Relaxed structures: Ni3Sn2Bi2

Hydrostatic pressure was applied to Ni3Sn2Bi2. The atoms and the lattice relaxed at each pressure.

Ni3Sn2Bi2 (Cm), relaxed in r2SCAN (VASP):
{"group": "Cm", "cell": {"a": 12.527, "b": 4.127, "c": 5.409, "beta": 104.45}, "sites": [["Bi", "2a", 0.072, 0.5, 0.316], ["Bi", "2a", 0.3306, 0.5, 0.186], ["Ni", "2a", 0.002, 0, 0.9785], ["Ni", "2a", 0.2203, 0, 0.3411], ["Ni", "2a", 0.2803, 0.5, 0.6678], ["Sn", "2a", 0.1733, 0, 0.8121], ["Sn", "2a", 0.4214, 0, 0.6985]]}

Ni3Sn2Bi2 (Cm), relaxed in PBE (SIESTA):
{"group": "Cm", "cell": {"a": 12.695, "b": 4.193, "c": 5.504, "beta": 105.63}, "sites": [["Bi", "2a", 0.0715, 0.5, 0.3169], ["Bi", "2a", 0.3319, 0.5, 0.1872], ["Ni", "2a", 0.0022, 0, 0.9759], ["Ni", "2a", 0.2198, 0, 0.343], ["Ni", "2a", 0.2807, 0.5, 0.6665], ["Sn", "2a", 0.1725, 0, 0.8118], ["Sn", "2a", 0.4213, 0, 0.6985]]}

Ni3Sn2Bi2 (Cm), at 3 GPa, relaxed in PBEsol (VASP):
{"group": "Cm", "cell": {"a": 12.31, "b": 4.074, "c": 5.326, "beta": 105.1}, "sites": [["Bi", "2a", 0.0709, 0.5, 0.3154], ["Bi", "2a", 0.3322, 0.5, 0.1899], ["Ni", "2a", 0.0023, 0, 0.9802], ["Ni", "2a", 0.2191, 0, 0.3384], ["Ni", "2a", 0.281, 0.5, 0.6675], ["Sn", "2a", 0.1723, 0, 0.8098], ["Sn", "2a", 0.4222, 0, 0.6989]]}

Ni3Sn2Bi2 (Cm), at 3 GPa, relaxed in PBE (SIESTA):
{"group": "Cm", "cell": {"a": 12.535, "b": 4.158, "c": 5.443, "beta": 105.72}, "sites": [["Bi", "2a", 0.0705, 0.5, 0.3168], ["Bi", "2a", 0.3319, 0.5, 0.1884], ["Ni", "2a", 0.0022, 0, 0.9779], ["Ni", "2a", 0.2191, 0, 0.3418], ["Ni", "2a", 0.2815, 0.5, 0.6662], ["Sn", "2a", 0.1723, 0, 0.8109], ["Sn", "2a", 0.4225, 0, 0.6981]]}

Ni3Sn2Bi2 (Cm), at 6 GPa, relaxed in PBEsol (VASP):
{"group": "Cm", "cell": {"a": 12.197, "b": 4.047, "c": 5.284, "beta": 105.22}, "sites": [["Bi", "2a", 0.0704, 0.5, 0.3156], ["Bi", "2a", 0.3323, 0.5, 0.1906], ["Ni", "2a", 0.0023, 0, 0.9812], ["Ni", "2a", 0.2187, 0, 0.3375], ["Ni", "2a", 0.2813, 0.5, 0.6676], ["Sn", "2a", 0.1722, 0, 0.8091], ["Sn", "2a", 0.4229, 0, 0.6985]]}

Ni3Sn2Bi2 (Cm), at 6 GPa, relaxed in PBE (SIESTA):
{"group": "Cm", "cell": {"a": 12.414, "b": 4.123, "c": 5.394, "beta": 105.74}, "sites": [["Bi", "2a", 0.0699, 0.5, 0.3173], ["Bi", "2a", 0.332, 0.5, 0.1891], ["Ni", "2a", 0.0023, 0, 0.979], ["Ni", "2a", 0.2187, 0, 0.3405], ["Ni", "2a", 0.2816, 0.5, 0.6661], ["Sn", "2a", 0.1723, 0, 0.8101], ["Sn", "2a", 0.4231, 0, 0.6979]]}

Ni3Sn2Bi2 (Cm), at 9 GPa, relaxed in PBEsol (VASP):
{"group": "Cm", "cell": {"a": 12.098, "b": 4.021, "c": 5.247, "beta": 105.33}, "sites": [["Bi", "2a", 0.0699, 0.5, 0.3157], ["Bi", "2a", 0.3324, 0.5, 0.1911], ["Ni", "2a", 0.0023, 0, 0.9819], ["Ni", "2a", 0.2184, 0, 0.3367], ["Ni", "2a", 0.2816, 0.5, 0.6677], ["Sn", "2a", 0.172, 0, 0.8085], ["Sn", "2a", 0.4234, 0, 0.6982]]}

Ni3Sn2Bi2 (Cm), at 9 GPa, relaxed in r2SCAN (VASP):
{"group": "Cm", "cell": {"a": 12.177, "b": 4.04, "c": 5.274, "beta": 104.85}, "sites": [["Bi", "2a", 0.0701, 0.5, 0.3164], ["Bi", "2a", 0.3313, 0.5, 0.1886], ["Ni", "2a", 0.0023, 0, 0.9818], ["Ni", "2a", 0.2188, 0, 0.338], ["Ni", "2a", 0.2814, 0.5, 0.6675], ["Sn", "2a", 0.1727, 0, 0.81], ["Sn", "2a", 0.4235, 0, 0.6978]]}

Ni3Sn2Bi2 (Cm), at 9 GPa, relaxed in PBE (SIESTA):
{"group": "Cm", "cell": {"a": 12.292, "b": 4.098, "c": 5.352, "beta": 105.89}, "sites": [["Bi", "2a", 0.0693, 0.5, 0.3174], ["Bi", "2a", 0.3322, 0.5, 0.1901], ["Ni", "2a", 0.0024, 0, 0.9803], ["Ni", "2a", 0.2181, 0, 0.3386], ["Ni", "2a", 0.282, 0.5, 0.667], ["Sn", "2a", 0.172, 0, 0.809], ["Sn", "2a", 0.4239, 0, 0.6977]]}
